Relaxed structures: Ti2HfTaC2N2

In Ti2HfTaC2N2, every Ti atom was replaced by Cr, Zr or Nb. Each began in the structure of Ti2HfTaC2N2, and the atoms and the lattice relaxed within its symmetry.

Ti2HfTaC2N2 (C2/m), relaxed in r2SCAN:
{"group": "C2/m", "cell": {"a": 10.302, "b": 3.115, "c": 10.798, "beta": 100.07}, "sites": [["C", "4i", 0.1191, 0.5, 0.9346], ["C", "4i", 0.1219, 0.5, 0.4372], ["Hf", "4i", 0.2497, 0, 0.8734], ["N", "4i", 0.1203, 0, 0.1911], ["N", "4i", 0.1229, 0, 0.6842], ["Ta", "4i", 0.2477, 0, 0.381], ["Ti", "2a", 0, 0, 0], ["Ti", "2c", 0, 0, 0.5], ["Ti", "4i", 0.0018, 0.5, 0.2522]]}

Ti2HfTaC2N2 (C2/m), relaxed in PBEsol:
{"group": "C2/m", "cell": {"a": 10.234, "b": 3.095, "c": 10.726, "beta": 100.05}, "sites": [["C", "4i", 0.1186, 0.5, 0.9346], ["C", "4i", 0.1217, 0.5, 0.4374], ["Hf", "4i", 0.2497, 0.5, 0.1267], ["N", "4i", 0.1192, 0, 0.1909], ["N", "4i", 0.1222, 0, 0.684], ["Ta", "4i", 0.2481, 0, 0.3796], ["Ti", "2a", 0, 0, 0], ["Ti", "2c", 0, 0, 0.5], ["Ti", "4i", 0.0008, 0.5, 0.2521]]}

Ti2HfTaC2N2 (C2/m), relaxed in HSE06:
{"group": "C2/m", "cell": {"a": 10.262, "b": 3.103, "c": 10.752, "beta": 100.08}, "sites": [["C", "4i", 0.118, 0.5, 0.9343], ["C", "4i", 0.1207, 0.5, 0.4372], ["Hf", "4i", 0.2494, 0, 0.873], ["N", "4i", 0.1192, 0, 0.191], ["N", "4i", 0.1217, 0, 0.6839], ["Ta", "4i", 0.2476, 0, 0.3811], ["Ti", "2a", 0, 0, 0], ["Ti", "2c", 0, 0, 0.5], ["Ti", "4i", 0.0023, 0.5, 0.2527]]}

Cr2HfTaC2N2 (C2/m), spin-polarized, relaxed in PBEsol:
{"group": "C2/m", "cell": {"a": 9.705, "b": 3.084, "c": 10.769, "beta": 100.73}, "sites": [["C", "4i", 0.112, 0.5, 0.9333], ["C", "4i", 0.1153, 0.5, 0.437], ["Cr", "2a", 0, 0, 0], ["Cr", "2c", 0, 0, 0.5], ["Cr", "4i", 0.0044, 0.5, 0.2529], ["Hf", "4i", 0.249, 0, 0.8742], ["N", "4i", 0.1147, 0, 0.1909], ["N", "4i", 0.1196, 0, 0.683], ["Ta", "4i", 0.2465, 0, 0.38]]}

Cr2HfTaC2N2 (C2/m), spin-polarized, relaxed in HSE06:
{"group": "C2/m", "cell": {"a": 9.925, "b": 3.123, "c": 10.819, "beta": 100.36}, "sites": [["C", "4i", 0.1175, 0.5, 0.9342], ["C", "4i", 0.1203, 0.5, 0.4376], ["Cr", "2a", 0, 0, 0], ["Cr", "2c", 0, 0, 0.5], ["Cr", "4i", 0.0001, 0.5, 0.7472], ["Hf", "4i", 0.2497, 0, 0.8756], ["N", "4i", 0.1169, 0, 0.193], ["N", "4i", 0.1231, 0, 0.6832], ["Ta", "4i", 0.2447, 0, 0.3803]]}

Zr2HfTaC2N2 (C2/m), relaxed in PBEsol:
{"group": "C2/m", "cell": {"a": 10.662, "b": 3.211, "c": 11.133, "beta": 100.01}, "sites": [["C", "4i", 0.1277, 0.5, 0.9355], ["C", "4i", 0.1311, 0.5, 0.4389], ["Hf", "4i", 0.2495, 0.5, 0.1258], ["N", "4i", 0.1271, 0, 0.1921], ["N", "4i", 0.1306, 0, 0.686], ["Ta", "4i", 0.2483, 0, 0.3809], ["Zr", "2a", 0, 0, 0], ["Zr", "2c", 0, 0, 0.5], ["Zr", "4i", 0.0001, 0.5, 0.7478]]}

Zr2HfTaC2N2 (C2/m), relaxed in HSE06:
{"group": "C2/m", "cell": {"a": 10.688, "b": 3.225, "c": 11.176, "beta": 100.04}, "sites": [["C", "4i", 0.1272, 0.5, 0.935], ["C", "4i", 0.1303, 0.5, 0.4386], ["Hf", "4i", 0.2499, 0, 0.8742], ["N", "4i", 0.1269, 0, 0.1923], ["N", "4i", 0.1299, 0, 0.6861], ["Ta", "4i", 0.2477, 0, 0.3825], ["Zr", "2a", 0, 0, 0], ["Zr", "2c", 0, 0, 0.5], ["Zr", "4i", 0.0009, 0.5, 0.2524]]}

Nb2HfTaC2N2 (C2/m), relaxed in PBEsol:
{"group": "C2/m", "cell": {"a": 10.447, "b": 3.139, "c": 10.925, "beta": 100.35}, "sites": [["C", "4i", 0.1228, 0.5, 0.9344], ["C", "4i", 0.125, 0.5, 0.4381], ["Hf", "4i", 0.2492, 0.5, 0.1249], ["N", "4i", 0.1259, 0, 0.1909], ["N", "4i", 0.1288, 0, 0.6852], ["Nb", "2a", 0, 0, 0], ["Nb", "2c", 0, 0, 0.5], ["Nb", "4i", 0.0028, 0.5, 0.2511], ["Ta", "4i", 0.2473, 0, 0.3824]]}

Nb2HfTaC2N2 (C2/m), relaxed in HSE06:
{"group": "C2/m", "cell": {"a": 10.473, "b": 3.146, "c": 10.947, "beta": 100.47}, "sites": [["C", "4i", 0.1223, 0.5, 0.9341], ["C", "4i", 0.1244, 0.5, 0.4382], ["Hf", "4i", 0.2498, 0.5, 0.1253], ["N", "4i", 0.1273, 0, 0.191], ["N", "4i", 0.129, 0, 0.6848], ["Nb", "2a", 0, 0, 0], ["Nb", "2c", 0, 0, 0.5], ["Nb", "4i", 0.0044, 0.5, 0.2511], ["Ta", "4i", 0.2462, 0, 0.3834]]}

Zr2HfTaC2N2 (C2/m), held on the lattice of Ti2HfTaC2N2, relaxed in r2SCAN:
{"group": "C2/m", "cell": {"a": 10.302, "b": 3.115, "c": 10.798, "beta": 100.07}, "sites": [["C", "4i", 0.1279, 0.5, 0.9355], ["C", "4i", 0.1302, 0.5, 0.4386], ["Hf", "4i", 0.2487, 0.5, 0.1254], ["N", "4i", 0.1268, 0, 0.1917], ["N", "4i", 0.1308, 0, 0.6865], ["Ta", "4i", 0.2485, 0, 0.38], ["Zr", "2a", 0, 0, 0], ["Zr", "2c", 0, 0, 0.5], ["Zr", "4i", 0.0008, 0.5, 0.7478]]}

Zr2HfTaC2N2 (C2/m), held on the lattice of Ti2HfTaC2N2, relaxed in PBEsol:
{"group": "C2/m", "cell": {"a": 10.234, "b": 3.095, "c": 10.726, "beta": 100.05}, "sites": [["C", "4i", 0.1278, 0.5, 0.9357], ["C", "4i", 0.1303, 0.5, 0.4387], ["Hf", "4i", 0.2485, 0.5, 0.1258], ["N", "4i", 0.1262, 0, 0.1916], ["N", "4i", 0.1305, 0, 0.6862], ["Ta", "4i", 0.2489, 0, 0.3787], ["Zr", "2a", 0, 0, 0], ["Zr", "2c", 0, 0, 0.5], ["Zr", "4i", 0.0013, 0.5, 0.7478]]}

Zr2HfTaC2N2 (C2/m), held on the lattice of Ti2HfTaC2N2, relaxed in HSE06:
{"group": "C2/m", "cell": {"a": 10.262, "b": 3.103, "c": 10.752, "beta": 100.08}, "sites": [["C", "4i", 0.1274, 0.5, 0.9353], ["C", "4i", 0.1296, 0.5, 0.4386], ["Hf", "4i", 0.2488, 0.5, 0.1257], ["N", "4i", 0.1261, 0, 0.1917], ["N", "4i", 0.1301, 0, 0.6862], ["Ta", "4i", 0.2485, 0, 0.3797], ["Zr", "2a", 0, 0, 0], ["Zr", "2c", 0, 0, 0.5], ["Zr", "4i", 0.0008, 0.5, 0.7477]]}
